Relaxed structures from a DFT study of interstitial Fe in GaAs (F-43m)

They can include metastable forms and reference structures, such as a clean host or a free molecule. Learned potentials proposed many of the starting structures, and made any amorphous part.

A periodic cell (As27FeGa27, charge +2, atomic moments summing to 3.6 μB), relaxed in r2SCAN:
55
Lattice="-8.502 0 8.502 0 8.502 8.502 -8.502 8.502 0" pbc="T T T"
Ga -0.012 0.007 0.013
Ga -2.83 2.831 0.008
Ga -2.825 0.039 2.82
Ga -0.033 2.824 2.819
Ga -8.517 5.714 2.822
Ga -2.852 5.681 2.849
Ga -5.706 8.514 2.818
Ga -5.676 2.866 2.852
As -4.263 4.274 4.265
As -7.094 7.096 4.268
As -9.938 9.942 4.27
Ga -8.52 8.52 5.645
Ga -5.704 0.039 5.7
Ga -8.518 2.83 5.7
Ga -2.852 2.863 5.674
Ga -5.679 5.681 5.677
Ga -0.029 5.704 5.7
Ga -11.284 5.824 5.742
Ga -2.824 8.512 5.704
Ga -5.814 11.281 5.754
As -7.095 4.267 7.091
As -4.267 7.094 7.092
As -12.758 9.943 7.089
As -9.934 12.765 7.094
As -9.872 7.132 7.159
As -7.136 9.87 7.156
Ga -5.704 2.822 8.497
Ga -8.494 5.644 8.535
Ga -14.207 5.715 8.509
Ga -2.826 5.701 8.501
Ga -11.386 8.521 8.508
Ga -5.641 8.5 8.536
Ga -8.513 11.392 8.515
As -9.942 4.269 9.932
As -12.76 7.094 9.933
As -7.098 7.099 9.928
As -15.611 9.929 9.921
As -9.868 9.865 9.89
As -4.272 9.95 9.935
As -12.76 12.756 9.909
As -7.093 12.77 9.935
As -9.935 15.611 9.923
Ga -11.265 11.275 11.213
Ga -5.693 5.706 11.338
Ga -8.489 8.497 11.389
As -9.939 7.095 12.76
As -12.761 9.935 12.766
As -7.094 9.95 12.759
Fe -12.682 12.634 12.842
As -15.628 12.759 12.767
As -9.948 12.76 12.761
As -12.76 15.64 12.769
As -9.923 9.924 15.609
As -12.769 12.762 15.579
As -15.609 15.612 15.594

A periodic cell (As27FeGa27, charge +4), relaxed in r2SCAN:
55
Lattice="-8.502 0 8.502 0 8.502 8.502 -8.502 8.502 0" pbc="T T T"
Ga -2.811 0.011 2.814
Ga -5.664 2.851 2.841
Ga -8.502 5.71 2.807
As -4.25 4.237 4.254
As -7.075 7.077 4.255
As -9.921 9.908 4.261
Ga -8.515 8.502 5.643
Ga -5.692 0.011 5.692
Ga -8.503 2.825 5.687
Ga -2.838 2.85 5.666
Ga -11.286 5.74 5.721
Ga -5.663 5.685 5.665
Ga -5.776 11.279 5.776
As -7.076 4.239 7.079
As -9.888 7.081 7.12
As -4.25 7.077 7.077
As -7.129 9.841 7.136
As -12.746 9.907 7.083
As -9.918 12.734 7.086
Ga -8.503 0.016 8.504
Ga -11.319 2.824 8.503
Ga -5.686 2.823 8.504
Ga -8.502 5.635 8.505
Ga -14.2 5.71 8.504
Ga -2.806 5.709 8.503
Ga -11.366 8.502 8.491
Ga -5.635 8.502 8.518
Ga -8.502 11.369 8.505
As -9.927 4.239 9.93
As -12.752 7.076 9.931
As -7.115 7.083 9.89
As -9.872 9.841 9.877
As -15.599 9.908 9.909
As -4.256 9.909 9.927
As -7.083 12.735 9.924
As -9.908 15.592 9.91
As -12.737 12.726 9.952
Ga -11.23 11.28 11.232
Ga -8.501 2.824 11.321
Ga -11.34 5.686 11.343
Ga -5.717 5.738 11.287
Ga -14.189 8.541 11.318
Ga -8.489 8.502 11.369
As -7.081 9.909 12.75
As -9.951 12.73 12.741
As -9.929 7.078 12.755
As -12.754 9.983 12.754
As -15.555 12.727 12.772
Fe -12.756 12.704 12.755
As -12.751 15.552 12.756
Ga -8.502 5.71 14.2
Ga -11.32 8.544 14.189
As -9.907 9.909 15.602
As -12.768 12.729 15.558
As -15.599 15.593 15.601

A periodic cell (As27FeGa27, charge +4, atomic moments summing to 3.7 μB), relaxed in r2SCAN:
55
Lattice="-8.502 0 8.502 0 8.502 8.502 -8.502 8.502 0" pbc="T T T"
Ga -2.809 2.811 0.009
Ga -5.696 5.696 0.021
Ga -8.49 8.504 0.017
Ga -5.658 2.84 2.847
Ga -0.017 2.811 2.824
Ga -8.48 5.699 2.816
Ga -11.303 8.516 2.826
Ga -2.838 5.67 2.852
As -4.244 4.218 4.263
As -7.066 7.063 4.264
As -9.913 9.895 4.271
Ga -8.495 8.494 5.648
Ga -5.688 0.014 5.698
Ga -8.493 2.813 5.686
Ga -5.654 5.672 5.671
Ga -0.017 5.692 5.703
Ga -11.247 5.793 5.735
Ga -11.332 11.341 5.677
Ga -5.815 11.259 5.76
As -7.071 4.225 7.08
As -4.237 7.059 7.081
As -12.741 9.894 7.091
As -9.913 12.717 7.096
As -9.85 7.09 7.161
As -7.114 9.823 7.159
Ga -8.475 5.622 8.531
Ga -11.364 8.494 8.509
Ga -5.616 8.476 8.533
Ga -14.181 11.318 8.499
Ga -8.491 11.353 8.513
Ga -11.302 14.19 8.499
As -9.927 4.229 9.933
As -12.744 7.06 9.937
As -7.082 7.057 9.919
As -9.847 9.82 9.884
As -15.586 9.9 9.923
As -4.244 9.899 9.933
As -12.73 12.716 9.926
As -7.074 12.72 9.933
As -9.907 15.574 9.921
Ga -11.215 11.255 11.212
Ga -5.691 5.69 11.338
Ga -14.184 8.511 11.328
Ga -8.472 8.475 11.386
As -9.907 12.731 12.748
As -9.925 7.059 12.761
As -12.74 9.924 12.762
As -7.073 9.899 12.758
As -15.616 12.725 12.771
As -12.742 15.586 12.766
Fe -12.643 12.621 12.879
Ga -11.306 8.514 14.193
As -9.896 9.89 15.604
As -12.757 12.725 15.582
As -15.591 15.572 15.597

A periodic cell (As27FeGa27, atomic moments summing to 2.1 μB), relaxed in r2SCAN:
55
Lattice="-8.502 0 8.502 0 8.502 8.502 -8.502 8.502 0" pbc="T T T"
Ga -2.824 0.006 2.829
Ga -5.67 2.835 2.833
Ga -2.833 5.665 2.836
Ga -5.677 8.495 2.828
Ga -8.496 11.329 2.838
As -4.25 4.247 4.253
As -7.086 7.077 4.25
As -9.917 9.919 4.255
Ga -5.675 0.008 5.678
Ga -11.324 5.697 5.685
Ga -5.668 5.665 5.669
Ga -8.505 8.493 5.657
Ga -2.826 8.496 5.676
Ga -11.332 11.338 5.67
Ga -5.698 11.301 5.702
Ga -8.496 14.17 5.682
As -7.083 4.244 7.084
As -9.912 7.083 7.096
As -4.246 7.077 7.087
As -12.749 9.92 7.086
As -7.094 9.895 7.1
As -9.914 12.749 7.09
Ga -8.502 0.006 8.502
Ga -8.502 5.649 8.505
Ga -11.35 8.493 8.503
Ga -5.653 8.492 8.508
Ga -14.17 11.327 8.503
Ga -8.504 11.338 8.506
Ga -2.833 11.33 8.503
Ga -11.321 14.172 8.505
Ga -5.682 14.172 8.503
As -9.918 4.243 9.925
As -12.755 7.077 9.922
As -7.091 7.083 9.916
As -15.586 9.919 9.921
As -9.912 9.898 9.915
As -4.251 9.919 9.922
As -7.089 12.75 9.92
As -12.749 12.76 9.898
As -9.914 15.595 9.917
Ga -5.679 5.696 11.321
Ga -11.314 11.308 11.309
Ga -8.507 14.171 11.326
Ga -8.501 8.494 11.352
As -9.917 7.077 12.76
As -12.755 9.892 12.754
As -7.084 9.92 12.754
As -15.599 12.76 12.76
Fe -12.768 12.784 12.76
As -9.905 12.76 12.75
As -12.754 15.623 12.754
Ga -8.505 11.33 14.17
As -9.919 9.919 15.589
As -12.76 12.761 15.608
As -15.589 15.594 15.593

A periodic cell (As27FeGa27, charge -2), relaxed in r2SCAN:
55
Lattice="-8.502 0 8.502 0 8.502 8.502 -8.502 8.502 0" pbc="T T T"
Ga -0.318 0.165 0.211
As -4.228 4.249 4.24
As -7.09 7.07 4.223
As -9.924 9.946 4.259
Ga -5.665 5.65 5.649
Ga -8.506 8.505 5.652
Ga -11.3 11.361 5.697
As -9.89 7.034 7.041
As -12.724 9.878 7.033
As -7.054 9.911 7.046
As -7.076 4.209 7.072
As -4.246 7.073 7.078
As -9.863 12.802 7.077
Ga -8.495 5.641 8.505
Ga -11.337 8.441 8.457
Ga -5.666 8.504 8.504
Ga -14.184 11.227 8.454
Ga -8.473 11.335 8.471
Ga -11.327 14.136 8.484
As -12.697 12.626 9.806
As -9.927 4.248 9.928
As -12.757 7.024 9.875
As -7.038 7.034 9.908
As -9.845 9.825 9.862
As -4.264 9.95 9.913
As -7.064 12.772 9.882
As -15.65 9.976 9.992
As -10.086 15.57 10.055
Ga -14.181 8.451 11.25
Ga -14.072 14.044 11.207
Ga -11.303 5.7 11.344
Ga -11.275 11.239 11.257
Ga -5.687 11.345 11.327
Ga -8.492 14.149 11.286
Ga -8.448 8.443 11.362
Ga -3.008 8.507 11.493
Ga -16.95 11.483 11.47
As -12.689 9.798 12.65
As -9.807 12.631 12.661
As -9.842 7.032 12.811
As -7.013 9.862 12.762
As -15.378 12.863 12.847
As -12.806 15.365 12.816
Ga -11.297 8.461 14.148
Ga -14.087 11.209 14.054
Ga -11.175 14.053 14.063
Ga -8.459 11.249 14.161
Ga -14.222 16.918 14.267
Ga -16.838 14.324 14.389
Fe -14.509 14.538 14.522
As -12.863 12.881 15.318
As -10.046 10.015 15.592
As -15.69 16.014 15.945
Ga -11.498 11.514 16.936
Ga -14.297 14.252 16.903

A periodic cell (As27FeGa27, charge -2, atomic moments summing to 2 μB), relaxed in r2SCAN:
55
Lattice="-8.502 0 8.502 0 8.502 8.502 -8.502 8.502 0" pbc="T T T"
Ga -2.813 0.035 2.823
As -4.245 4.266 4.239
As -7.082 7.122 4.209
As -9.892 9.924 4.239
Ga -5.653 0.031 5.636
Ga -5.669 5.708 5.647
Ga -2.821 2.835 5.652
Ga -8.544 8.451 5.664
Ga -5.849 11.16 5.925
As -7.101 4.278 7.048
As -4.252 7.154 7.045
As -9.878 12.752 7.045
As -9.938 7.028 7.08
As -12.733 9.9 7.062
As -7.198 9.761 7.244
Ga -5.648 2.85 8.412
Ga -2.789 5.703 8.364
Ga -8.493 0.053 8.472
Ga -11.337 2.87 8.501
Ga -14.192 5.695 8.505
Ga -8.469 5.684 8.543
Ga -11.308 8.494 8.5
Ga -8.554 11.318 8.547
Ga -5.662 8.398 8.608
As -12.692 12.787 9.691
As -9.889 4.241 9.943
As -12.757 7.101 9.915
As -4.245 9.925 9.905
As -15.563 9.971 9.888
As -7.098 12.768 9.908
As -9.916 15.619 9.866
As -9.935 9.916 9.96
As -6.987 6.938 10.057
Ga -11.316 5.69 11.326
Ga -8.469 8.455 11.305
Ga -14.143 8.561 11.317
Ga -5.669 11.346 11.32
Ga -11.438 11.442 11.3
Ga -8.509 14.187 11.307
Ga -16.947 11.357 11.376
Ga -13.919 13.955 11.431
As -7.093 9.925 12.729
As -12.749 9.976 12.719
As -9.914 12.779 12.709
As -12.727 15.668 12.74
As -9.899 7.095 12.759
As -15.6 12.741 12.827
Fe -13.017 12.48 13.156
Ga -11.346 8.555 14.101
Ga -8.512 11.367 14.118
Ga -11.383 14.146 14.126
Ga -16.985 14.166 14.161
As -9.933 9.963 15.554
As -15.584 15.622 15.568
As -12.764 12.803 15.664

A periodic cell (As27FeGa27, charge -1, atomic moments summing to 1.4 μB), relaxed in r2SCAN:
55
Lattice="-8.502 0 8.502 0 8.502 8.502 -8.502 8.502 0" pbc="T T T"
Ga -0.262 0.179 0.202
Ga -2.926 0.015 2.916
As -4.23 4.243 4.249
As -7.075 7.073 4.229
As -9.917 9.938 4.264
Ga -5.658 5.653 5.655
Ga -8.487 8.502 5.651
Ga -11.326 11.333 5.694
As -9.891 7.055 7.047
As -12.765 9.849 7.018
As -7.074 4.221 7.075
As -4.237 7.074 7.08
As -7.047 9.916 7.05
As -9.875 12.768 7.063
Ga -8.487 5.657 8.495
Ga -11.349 8.457 8.453
Ga -5.661 8.497 8.498
Ga -14.173 11.25 8.451
Ga -8.486 11.323 8.471
Ga -11.306 14.147 8.473
Ga -5.803 14.206 8.505
As -12.69 12.654 9.809
As -9.924 4.271 9.925
As -12.756 7.038 9.886
As -7.045 7.048 9.913
As -9.87 9.835 9.865
As -4.266 9.939 9.917
As -7.088 12.728 9.918
As -15.626 9.982 9.986
As -10.032 15.579 10.018
Ga -14.065 14.075 11.212
Ga -14.172 8.474 11.28
Ga -11.283 11.267 11.269
Ga -5.677 11.329 11.349
Ga -8.487 14.157 11.305
Ga -8.492 2.937 11.415
Ga -11.317 5.695 11.351
Ga -8.466 8.462 11.35
As -12.698 9.842 12.689
As -9.831 12.659 12.68
As -12.737 15.447 12.741
As -9.864 7.055 12.797
As -7.049 9.877 12.76
As -15.428 12.798 12.758
Ga -14.097 11.255 14.086
Ga -11.192 14.092 14.065
Ga -11.304 8.477 14.163
Ga -8.47 11.28 14.166
Ga -14.276 16.897 14.22
Ga -16.902 14.301 14.335
Fe -14.524 14.467 14.51
As -12.781 12.847 15.411
As -10.017 10.005 15.596
As -15.718 15.918 15.943
Ga -11.44 11.458 16.982

A periodic cell (As27FeGa27, charge +1, atomic moments summing to 2.9 μB), relaxed in r2SCAN:
55
Lattice="-8.502 0 8.502 0 8.502 8.502 -8.502 8.502 0" pbc="T T T"
Ga -2.837 2.84 0.02
Ga -5.703 5.704 0.018
Ga -2.83 0.028 2.83
Ga -0.025 2.836 2.834
Ga -5.679 2.857 2.848
Ga -8.499 5.706 2.818
Ga -2.853 5.69 2.85
As -4.263 4.271 4.264
As -7.087 7.108 4.259
As -9.934 9.936 4.27
Ga -5.694 0.027 5.695
Ga -8.498 2.839 5.691
Ga -2.85 2.856 5.676
Ga -11.316 5.715 5.7
Ga -5.676 5.691 5.675
Ga -0.025 5.703 5.698
Ga -8.533 8.493 5.654
Ga -5.811 11.303 5.796
As -7.087 4.272 7.091
As -9.916 7.086 7.115
As -4.257 7.107 7.087
As -12.757 9.935 7.094
As -9.928 12.761 7.097
As -7.144 9.856 7.15
Ga -8.515 0.026 8.512
Ga -5.689 2.838 8.499
Ga -8.508 5.653 8.522
Ga -2.822 5.704 8.498
Ga -11.376 8.493 8.499
Ga -5.65 8.491 8.537
Ga -8.52 11.355 8.518
As -9.939 4.27 9.939
As -12.772 7.107 9.941
As -7.098 7.083 9.932
As -15.605 9.946 9.923
As -9.89 9.86 9.896
As -4.267 9.939 9.937
As -12.744 12.76 9.902
As -7.097 12.762 9.926
As -9.925 15.615 9.923
Ga -11.234 11.318 11.233
Ga -5.686 5.696 11.338
Ga -14.19 8.55 11.342
Ga -8.493 8.491 11.379
As -9.896 12.76 12.745
As -9.944 7.107 12.771
As -7.09 9.937 12.761
As -12.768 10.001 12.77
Fe -12.735 12.671 12.805
As -15.624 12.756 12.783
As -12.761 15.631 12.767
Ga -11.344 8.549 14.187
As -9.923 9.946 15.604
As -12.79 12.753 15.616
As -15.606 15.615 15.602

A periodic cell (As27FeGa27, charge +3, atomic moments summing to 4.3 μB), relaxed in r2SCAN:
55
Lattice="-8.502 0 8.502 0 8.502 8.502 -8.502 8.502 0" pbc="T T T"
Ga -0.013 0.024 0.013
Ga -2.834 2.836 0.011
Ga -5.709 5.715 0.013
Ga -2.829 0.038 2.823
Ga -0.036 2.833 2.822
Ga -5.682 2.865 2.847
Ga -8.511 5.716 2.816
Ga -2.857 5.693 2.848
As -4.267 4.259 4.261
As -7.093 7.097 4.263
As -9.939 9.93 4.268
Ga -8.517 8.523 5.647
Ga -5.704 0.037 5.699
Ga -8.514 2.835 5.694
Ga -2.854 2.867 5.675
Ga -5.68 5.693 5.671
Ga -0.032 5.712 5.701
Ga -11.27 5.823 5.75
Ga -2.83 8.528 5.698
Ga -5.827 11.286 5.762
As -7.095 4.261 7.085
As -4.263 7.09 7.085
As -12.76 9.928 7.089
As -9.931 12.752 7.094
As -9.867 7.134 7.163
As -7.135 9.864 7.158
Ga -5.7 2.834 8.492
Ga -8.495 5.648 8.533
Ga -2.821 5.709 8.495
Ga -11.385 8.521 8.514
Ga -5.64 8.499 8.534
Ga -8.513 11.38 8.517
As -9.946 4.262 9.932
As -12.768 7.095 9.937
As -7.1 7.09 9.924
As -15.61 9.932 9.919
As -9.869 9.86 9.892
As -4.269 9.936 9.934
As -12.758 12.753 9.905
As -7.095 12.762 9.931
As -9.933 15.606 9.92
Ga -11.26 11.283 11.204
Ga -5.699 5.704 11.329
Ga -14.207 8.533 11.325
Ga -8.491 8.495 11.386
As -9.945 7.093 12.763
As -7.096 9.934 12.76
As -12.761 9.959 12.767
As -15.629 12.756 12.768
As -9.94 12.759 12.758
As -12.762 15.616 12.768
Fe -12.651 12.655 12.885
As -9.925 9.924 15.606
As -12.771 12.761 15.586
As -15.611 15.605 15.597

A periodic cell (As27FeGa27, charge +3, atomic moments summing to 3 μB), relaxed in r2SCAN:
55
Lattice="-8.502 0 8.502 0 8.502 8.502 -8.502 8.502 0" pbc="T T T"
Ga -0.01 0.013 0.013
Ga -2.828 0.056 2.819
Ga -0.032 2.838 2.819
Ga -5.68 2.877 2.849
Ga -8.518 5.724 2.813
Ga -2.853 5.69 2.848
Ga -5.707 8.521 2.816
As -4.265 4.267 4.264
As -7.097 7.089 4.266
As -9.936 9.941 4.268
Ga -8.523 8.524 5.643
Ga -5.706 0.056 5.697
Ga -8.525 2.846 5.699
Ga -2.852 2.871 5.676
Ga -5.68 5.691 5.676
Ga -0.031 5.707 5.702
Ga -11.291 5.844 5.734
Ga -2.825 8.518 5.705
Ga -5.839 11.284 5.759
As -7.096 4.263 7.089
As -4.266 7.086 7.094
As -12.761 9.942 7.092
As -9.934 12.758 7.097
As -9.872 7.123 7.158
As -7.139 9.852 7.161
Ga -11.332 2.845 8.5
Ga -5.704 2.837 8.5
Ga -14.214 5.725 8.504
Ga -8.489 5.655 8.54
Ga -2.823 5.706 8.502
Ga -11.387 8.524 8.503
Ga -5.639 8.5 8.544
Ga -8.514 11.387 8.514
As -9.944 4.264 9.929
As -12.762 7.087 9.929
As -7.085 7.082 9.942
As -9.866 9.849 9.887
As -15.611 9.928 9.92
As -4.271 9.953 9.929
As -12.757 12.754 9.909
As -7.097 12.764 9.928
As -9.94 15.613 9.923
Ga -11.259 11.279 11.193
Ga -5.674 5.695 11.357
Ga -8.485 8.498 11.389
As -9.939 7.089 12.762
As -12.761 9.926 12.768
As -7.101 9.951 12.758
As -15.629 12.757 12.769
As -9.953 12.756 12.755
As -12.763 15.646 12.766
Fe -12.63 12.565 12.892
As -9.921 9.918 15.608
As -12.775 12.756 15.572
As -15.609 15.613 15.586

A periodic cell (As27FeGa27, charge +2, atomic moments summing to 3.6 μB), relaxed in r2SCAN:
55
Lattice="-8.502 0 8.502 0 8.502 8.502 -8.502 8.502 0" pbc="T T T"
Ga -2.801 2.799 0.016
Ga -8.474 8.477 0.016
Ga -5.552 2.804 2.834
Ga -2.797 5.615 2.834
Ga -8.477 5.712 2.837
Ga -11.299 8.475 2.842
Ga -5.654 8.478 2.836
Ga -8.476 11.296 2.837
As -4.211 4.227 4.274
As -7.043 7.054 4.273
As -9.888 9.883 4.25
Ga -5.635 5.634 5.679
Ga -11.389 5.722 5.739
Ga -14.107 8.45 5.708
Ga -8.481 8.476 5.66
Ga -2.806 8.458 5.676
Ga -11.296 11.293 5.66
Ga -5.654 11.303 5.659
Ga -8.47 14.117 5.662
Ga -8.482 2.806 5.764
As -7.041 4.228 7.104
As -9.865 7.05 7.099
As -4.224 7.052 7.088
As -12.732 9.913 7.086
As -7.045 9.865 7.081
As -9.906 12.728 7.08
Ga -14.084 5.721 8.43
Ga -11.371 8.432 8.445
Ga -8.471 11.307 8.425
Ga -8.482 5.613 8.522
Ga -5.639 8.458 8.504
Ga -14.156 11.295 8.522
Ga -11.315 14.14 8.496
As -9.891 4.204 9.928
As -7.041 7.026 9.91
As -9.891 9.841 9.929
As -15.565 9.883 9.927
As -4.214 9.864 9.911
As -12.731 12.729 9.908
As -7.013 12.725 9.905
As -9.908 15.557 9.908
As -12.72 7.052 9.952
Ga -8.471 8.362 11.343
Fe -8.515 11.352 11.306
Ga -14.153 14.114 11.345
Ga -11.393 11.312 11.352
As -7.071 9.876 12.745
As -12.741 15.56 12.728
As -9.905 7.027 12.773
As -12.734 9.864 12.774
As -15.565 12.708 12.754
As -9.915 12.729 12.805
As -9.907 9.868 15.604
As -12.73 12.691 15.592
As -15.589 15.563 15.577

A periodic cell (As27FeGa27, charge +1, atomic moments summing to 2.9 μB), relaxed in r2SCAN:
55
Lattice="-8.502 0 8.502 0 8.502 8.502 -8.502 8.502 0" pbc="T T T"
Ga -2.876 2.842 0.036
Ga -8.431 5.783 2.727
As -4.244 4.24 4.216
As -7.051 7.115 4.229
As -9.914 9.912 4.219
Ga -8.431 2.844 5.594
Ga -2.826 2.827 5.631
Ga -5.659 5.654 5.621
Ga -2.84 8.43 5.627
Ga -8.511 8.493 5.633
Ga -5.74 11.344 5.667
As -9.91 7.055 7.047
As -12.738 9.913 7.046
As -9.913 12.746 7.045
As -7.069 4.251 7.052
As -4.258 7.066 7.057
As -7.1 9.894 7.068
Ga -11.318 8.498 8.447
Ga -8.484 0.019 8.479
Ga -5.645 2.834 8.456
Ga -8.492 5.657 8.468
Ga -2.824 5.656 8.456
Ga -14.22 5.78 8.511
Ga -5.67 8.487 8.47
Ga -8.496 11.347 8.466
As -9.914 4.253 9.888
As -12.723 7.111 9.897
As -7.077 7.068 9.885
As -9.892 9.897 9.869
As -4.269 9.892 9.904
As -15.584 9.951 9.877
As -12.745 12.757 9.88
As -7.072 12.765 9.876
As -9.936 15.615 9.857
Ga -11.281 11.355 11.239
Ga -8.51 2.834 11.308
Ga -11.34 5.655 11.304
Ga -5.656 5.664 11.303
Ga -14.182 8.519 11.265
Ga -8.489 8.488 11.295
Ga -2.832 8.498 11.317
Ga -5.668 11.343 11.301
As -9.817 12.777 12.633
As -9.91 7.072 12.704
As -12.739 9.93 12.732
As -7.062 9.894 12.703
As -15.591 12.758 12.71
As -12.736 15.561 12.726
Ga -8.508 5.659 14.133
Ga -5.642 8.496 14.132
Fe -11.343 11.447 14.121
Ga -11.317 14.142 14.132
As -9.941 9.936 15.529
As -15.609 15.616 15.526
As -12.828 12.762 15.628

A periodic cell (As27FeGa27, charge +1, atomic moments summing to 2.9 μB), relaxed in r2SCAN:
55
Lattice="-8.502 0 8.502 0 8.502 8.502 -8.502 8.502 0" pbc="T T T"
Ga -5.654 5.659 0.018
Ga -8.452 5.667 2.798
Ga -2.829 5.658 2.841
Ga -11.326 8.479 2.846
Ga -8.499 11.322 2.857
As -4.236 4.221 4.244
As -7.01 7.114 4.192
As -9.913 9.891 4.261
Ga -5.62 5.663 5.636
Fe -8.463 5.674 5.7
Ga -8.487 8.495 5.675
Ga -2.824 8.464 5.675
Ga -11.319 11.325 5.673
Ga -5.668 11.324 5.685
Ga -8.492 14.148 5.681
As -7.096 4.213 7.088
As -4.245 7.062 7.095
As -12.761 9.925 7.074
As -7.072 9.893 7.1
As -9.908 12.733 7.092
As -9.971 7.102 7.153
Ga -5.662 8.476 8.51
Ga -14.134 11.321 8.54
Ga -8.488 11.326 8.501
Ga -2.832 11.301 8.522
Ga -11.32 14.152 8.501
Ga -8.486 16.966 8.512
Ga -8.537 5.665 8.566
Ga -11.372 8.592 8.563
As -9.929 4.216 9.94
As -12.736 7.083 9.928
As -7.073 7.064 9.932
As -15.601 9.926 9.911
As -4.246 9.883 9.932
As -7.057 12.721 9.924
As -12.742 12.761 9.931
As -9.914 15.567 9.93
As -9.881 9.926 9.952
Ga -14.097 8.597 11.288
Ga -11.342 11.33 11.323
Ga -5.654 11.304 11.343
Ga -8.498 8.464 11.351
Ga -14.172 14.15 11.357
As -9.911 7.055 12.766
As -12.716 9.931 12.789
As -7.062 9.873 12.751
As -15.581 12.731 12.769
As -9.893 12.731 12.791
As -12.748 15.57 12.761
Ga -8.496 11.216 14.183
Ga -11.384 14.164 14.22
Ga -14.164 16.97 14.189
As -9.925 9.871 15.616
As -12.753 12.719 15.622
As -15.575 15.558 15.601

A periodic cell (As27FeGa27, atomic moments summing to 2 μB), relaxed in r2SCAN:
55
Lattice="-8.502 0 8.502 0 8.502 8.502 -8.502 8.502 0" pbc="T T T"
Ga -8.495 8.507 0.051
Ga -2.838 0.032 2.833
Ga -5.673 2.869 2.828
Ga -8.505 5.7 2.846
Ga -5.71 8.515 2.832
Ga -0.059 2.884 2.9
Ga -2.816 5.66 2.884
As -4.272 4.282 4.269
As -7.097 7.125 4.261
As -9.946 9.939 4.287
Ga -5.657 0.05 5.62
Ga -8.503 2.865 5.684
Ga -2.86 2.872 5.697
Ga -11.337 5.708 5.678
Ga -5.676 5.727 5.674
Ga -0.054 5.652 5.652
Ga -8.491 8.538 5.681
As -7.095 4.315 7.078
As -9.906 7.125 7.081
As -4.248 7.129 7.091
As -12.782 9.95 7.118
As -7.078 9.958 7.092
As -9.934 12.78 7.118
Ga -11.323 2.859 8.501
Ga -5.674 2.947 8.514
Ga -8.505 5.713 8.516
Ga -2.837 5.725 8.52
Ga -5.664 8.541 8.512
Ga -11.282 8.559 8.494
Ga -8.489 11.37 8.514
Ga -5.677 14.155 8.513
Fe -14.571 8.077 8.893
As -9.919 4.283 9.925
As -12.632 7.11 9.913
As -7.084 7.125 9.93
As -9.906 9.972 9.932
As -4.246 9.959 9.926
As -15.597 10.085 9.938
As -12.742 12.815 9.938
As -7.09 12.782 9.93
As -9.921 15.622 9.94
Ga -8.504 8.535 11.344
Ga -11.345 11.37 11.345
Ga -5.676 5.711 11.35
As -12.766 9.938 12.739
As -7.09 9.971 12.747
As -9.923 7.122 12.763
As -15.585 12.781 12.764
As -9.925 12.78 12.769
As -12.741 15.626 12.75
Ga -11.334 8.555 14.178
Ga -14.159 11.363 14.169
As -15.579 15.6 15.462
As -9.891 9.935 15.612
As -12.742 12.777 15.59

A periodic cell (As27FeGa27, charge +1, atomic moments summing to 2.9 μB), relaxed in r2SCAN:
55
Lattice="-8.502 0 8.502 0 8.502 8.502 -8.502 8.502 0" pbc="T T T"
Ga -2.811 2.807 0.003
Ga -8.481 8.466 0.018
Ga -5.586 2.81 2.803
Ga -2.804 5.616 2.833
Ga -11.299 8.465 2.833
Ga -5.652 8.465 2.843
Ga -8.475 11.293 2.839
As -4.222 4.215 4.261
As -7.056 7.032 4.258
As -9.889 9.876 4.252
Ga -8.515 2.812 5.731
Ga -5.641 5.627 5.675
Ga -11.368 5.734 5.722
Ga -14.132 8.472 5.689
Ga -8.472 8.465 5.66
Ga -2.811 8.453 5.679
Ga -11.3 11.296 5.662
Ga -5.643 11.305 5.675
Ga -8.474 14.114 5.668
As -7.054 4.214 7.094
As -4.223 7.036 7.092
As -9.871 7.067 7.107
As -12.731 9.906 7.084
As -7.043 9.863 7.081
As -9.897 12.714 7.089
Ga -14.091 5.734 8.448
Ga -8.481 5.615 8.511
Ga -11.338 8.468 8.473
Ga -5.637 8.453 8.503
Ga -14.153 11.296 8.517
Ga -8.436 11.312 8.455
Ga -11.308 14.128 8.508
As -9.891 4.204 9.925
As -7.046 7.026 9.912
As -12.705 7.07 9.944
As -15.563 9.877 9.928
As -9.887 9.868 9.937
As -4.212 9.866 9.907
As -12.729 12.716 9.92
As -6.989 12.747 9.858
As -9.891 15.534 9.926
Ga -8.478 8.378 11.338
Fe -8.498 11.351 11.32
Ga -14.148 14.116 11.343
Ga -8.474 14.132 11.343
Ga -11.369 11.308 11.379
As -7.079 9.888 12.737
As -12.751 15.574 12.734
As -9.904 7.025 12.77
As -12.739 9.863 12.779
As -15.561 12.707 12.757
As -9.961 12.743 12.826
As -9.909 9.866 15.606
As -12.727 12.727 15.59
As -15.586 15.571 15.571
